Relaxed structures: Ga4N3P

One point defect at a time was put into Ga4N3P: N vacancy (site 2 of 2); Ga vacancy (site 3 of 3); Li interstitial. The perfect cell has 32 atoms. Its lattice was held, and the atoms relaxed.

Ga4N3P (Pmn21), relaxed in r2SCAN:
{"group": "Pmn2_1", "cell": {"a": 6.695, "b": 5.79, "c": 5.471}, "sites": [["Ga", "2a", 0, 0.347, 0.9513], ["Ga", "2a", 0, 0.7107, 0.5157], ["Ga", "4b", 0.2261, 0.8511, 0.0163], ["N", "2a", 0, 0.6857, 0.8749], ["N", "4b", 0.2478, 0.1623, 0.8758], ["P", "2a", 0, 0.3394, 0.3738]]}

Ga4N3P (Pmn21), relaxed in PBEsol:
{"group": "Pmn2_1", "cell": {"a": 6.693, "b": 5.78, "c": 5.467}, "sites": [["Ga", "2a", 0, 0.3475, 0.9501], ["Ga", "2a", 0, 0.7106, 0.5159], ["Ga", "4b", 0.2258, 0.8515, 0.0168], ["N", "2a", 0, 0.6858, 0.8749], ["N", "4b", 0.2477, 0.163, 0.876], ["P", "2a", 0, 0.3385, 0.3734]]}

A neutral N vacancy (site 2 of 2) in Ga4N3P (Pmn21), 32-atom cell, spin-polarized, relaxed in r2SCAN:
31
Lattice="0 -5.7903 5.4707 0 5.7903 5.4707 -6.6948 0 5.4707" pbc="T T T"
Ga -0.017 -1.706 2.66
Ga -1.778 0.915 2.651
N -1.656 -0.879 3.424
Ga -5.219 -0.84 5.375
Ga -1.476 -0.84 5.375
Ga -3.347 1.669 5.373
Ga -0.008 -3.774 5.7
N -1.678 -4.828 6.142
N -5.062 0.953 6.095
N -1.632 0.953 6.095
P -3.347 -1.882 6.177
N -0.003 3.969 6.16
Ga -4.632 0.741 8.053
Ga -2.063 0.741 8.053
Ga -3.347 -2.032 8.501
Ga -3.347 3.912 8.583
N -3.347 -3.972 8.878
N -5.024 -1.024 8.921
N -1.67 -1.024 8.921
P -6.507 1.917 8.852
P -0.188 1.917 8.852
N -5.038 4.912 8.895
Ga -5.162 -0.872 10.881
Ga -1.533 -0.872 10.881
Ga -3.347 1.758 10.879
Ga -6.687 2.017 11.17
N -6.692 -1.821 11.631
N -5.017 0.962 11.613
P -3.347 -2 11.722
Ga -6.678 -1.706 13.601
Ga -4.917 0.915 13.593

A neutral N vacancy (site 2 of 2) in Ga4N3P (Pmn21), 32-atom cell, spin-polarized, relaxed in PBEsol:
31
Lattice="0 -5.78 5.4666 0 5.78 5.4666 -6.6928 0 5.4666" pbc="T T T"
Ga -1.783 0.906 2.643
Ga -0.015 -1.703 2.657
N -1.657 -0.887 3.42
Ga -5.22 -0.834 5.368
Ga -1.473 -0.834 5.368
Ga -3.346 1.666 5.368
Ga -0.008 -3.762 5.702
N -1.68 -4.812 6.132
N -5.061 0.957 6.094
N -1.632 0.957 6.094
P -3.346 -1.868 6.177
N -0.003 3.965 6.156
Ga -4.63 0.742 8.048
Ga -2.063 0.742 8.048
Ga -3.346 -2.032 8.503
Ga -3.346 3.875 8.591
P -6.509 1.906 8.847
P -0.184 1.906 8.847
N -3.346 -3.969 8.871
N -5.02 -1.022 8.914
N -1.672 -1.022 8.914
N -5.036 4.893 8.886
Ga -3.346 1.762 10.849
Ga -5.16 -0.866 10.872
Ga -1.533 -0.866 10.872
Ga -6.685 2.018 11.168
N -6.69 -1.815 11.623
N -5.013 0.968 11.598
P -3.346 -1.994 11.719
Ga -6.678 -1.703 13.591
Ga -4.909 0.906 13.576

A neutral Ga vacancy (site 3 of 3) in Ga4N3P (Pmn21), 32-atom cell, spin-polarized, relaxed in r2SCAN:
31
Lattice="0 -5.7903 5.4707 0 5.7903 5.4707 -6.6948 0 5.4707" pbc="T T T"
Ga -0.018 -1.648 2.653
Ga -1.827 0.899 2.701
N -1.69 -0.911 3.44
Ga -5.123 -0.95 5.42
Ga -1.572 -0.95 5.42
Ga -3.347 1.685 5.401
Ga -0.079 2.028 5.751
P -3.347 -2.323 6.049
N -4.992 0.889 6.138
N -1.702 0.889 6.138
N -0.024 3.978 6.162
N -1.393 -4.903 6.288
Ga -4.879 0.873 8.103
Ga -1.815 0.873 8.103
Ga -3.347 -2.007 8.371
Ga -3.347 3.866 8.492
N -3.347 1.931 8.567
N -3.347 -3.949 8.911
N -4.995 -0.921 8.862
N -1.7 -0.921 8.862
P -6.676 2.003 8.928
P -0.018 2.003 8.928
N -5.005 4.879 8.911
Ga -5.176 -0.813 10.833
Ga -1.519 -0.813 10.833
Ga -6.616 -3.763 11.222
P -3.347 -1.924 11.622
N -6.671 -1.812 11.633
N -5.302 0.888 11.759
Ga -6.677 -1.648 13.595
Ga -4.867 0.899 13.643

A neutral Ga vacancy (site 3 of 3) in Ga4N3P (Pmn21), 32-atom cell, spin-polarized, relaxed in PBEsol (doubtful):
31
Lattice="0 -5.78 5.4666 0 5.78 5.4666 -6.6928 0 5.4666" pbc="T T T"
Ga -0.012 -1.644 2.655
Ga -1.829 0.892 2.664
N -1.693 -0.916 3.435
Ga -5.143 -0.96 5.405
Ga -1.55 -0.96 5.405
Ga -3.346 1.665 5.392
Ga -0.055 2.006 5.764
P -3.346 -2.375 6.048
N -4.98 0.859 6.134
N -1.713 0.859 6.134
N -0.036 3.969 6.161
N -1.464 -4.832 6.255
Ga -4.865 0.883 8.103
Ga -1.827 0.883 8.103
Ga -3.346 -2.014 8.394
Ga -3.346 3.844 8.491
N -3.346 1.934 8.576
N -3.346 -3.948 8.907
N -4.989 -0.917 8.86
N -1.704 -0.917 8.86
P -6.685 1.992 8.928
P -0.008 1.992 8.928
N -5 4.864 8.901
Ga -5.166 -0.755 10.838
Ga -1.527 -0.755 10.838
Ga -6.638 -3.774 11.231
P -3.346 -1.928 11.606
N -6.656 -1.811 11.628
N -5.229 0.948 11.722
Ga -6.68 -1.644 13.589
Ga -4.863 0.892 13.597

A neutral Li interstitial in Ga4N3P (Pmn21), 32-atom cell, relaxed in r2SCAN:
33
Lattice="0 -5.7903 5.4707 0 5.7903 5.4707 -6.6948 0 5.4707" pbc="T T T"
Ga -1.865 0.875 2.627
Ga -0.079 -1.605 2.725
N -1.74 -0.917 3.432
P -0.011 1.952 3.381
Ga -5.161 -0.85 5.388
Ga -1.478 -0.838 5.377
Ga -3.379 1.684 5.386
Ga -0.124 1.95 5.655
N -1.64 -4.854 6.144
P -3.28 -1.954 6.166
N -5.04 0.941 6.152
N -1.712 0.933 6.157
Li -5.122 -2.923 7.044
Ga -4.85 0.849 8.111
Ga -1.824 0.871 8.123
Ga -3.273 -1.968 8.543
Ga -3.352 3.759 8.477
N -3.369 -3.961 8.883
N -5.002 -0.946 8.882
N -1.641 -0.921 8.91
N -3.346 1.81 8.89
N -5.007 4.797 8.912
Ga -3.312 1.656 10.844
Ga -1.464 -0.864 10.873
Ga -5.168 -0.827 10.856
Ga -6.685 -3.773 11.215
P -3.33 -1.948 11.626
N -6.674 -1.802 11.625
N -5.048 0.994 11.652
N -6.652 3.926 11.668
Ga -6.692 -1.677 13.589
Ga -4.856 0.765 13.641
P -6.683 1.979 14.363

A neutral Li interstitial in Ga4N3P (Pmn21), 32-atom cell, relaxed in PBEsol:
33
Lattice="0 -5.78 5.4666 0 5.78 5.4666 -6.6928 0 5.4666" pbc="T T T"
Ga -1.869 0.872 2.622
Ga -0.083 -1.601 2.721
N -1.745 -0.918 3.428
P -0.01 1.94 3.379
Ga -5.161 -0.847 5.383
Ga -1.473 -0.832 5.369
Ga -3.379 1.681 5.38
Ga -0.122 1.952 5.657
N -1.638 -4.84 6.139
N -5.041 0.944 6.146
P -3.275 -1.943 6.164
N -1.712 0.936 6.152
Li -5.115 -2.911 7.053
Ga -4.845 0.843 8.101
Ga -1.826 0.866 8.115
Ga -3.271 -1.968 8.543
Ga -3.353 3.747 8.474
N -3.37 -3.953 8.876
N -5 -0.952 8.872
N -1.64 -0.923 8.903
N -3.345 1.806 8.884
N -5.006 4.78 8.905
Ga -5.168 -0.822 10.843
Ga -3.313 1.655 10.836
Ga -1.46 -0.86 10.863
Ga -6.684 -3.763 11.209
P -3.328 -1.939 11.618
N -6.671 -1.801 11.615
N -5.048 0.997 11.642
N -6.651 3.918 11.66
Ga -6.691 -1.676 13.576
Ga -4.853 0.756 13.627
P -6.68 1.97 14.353
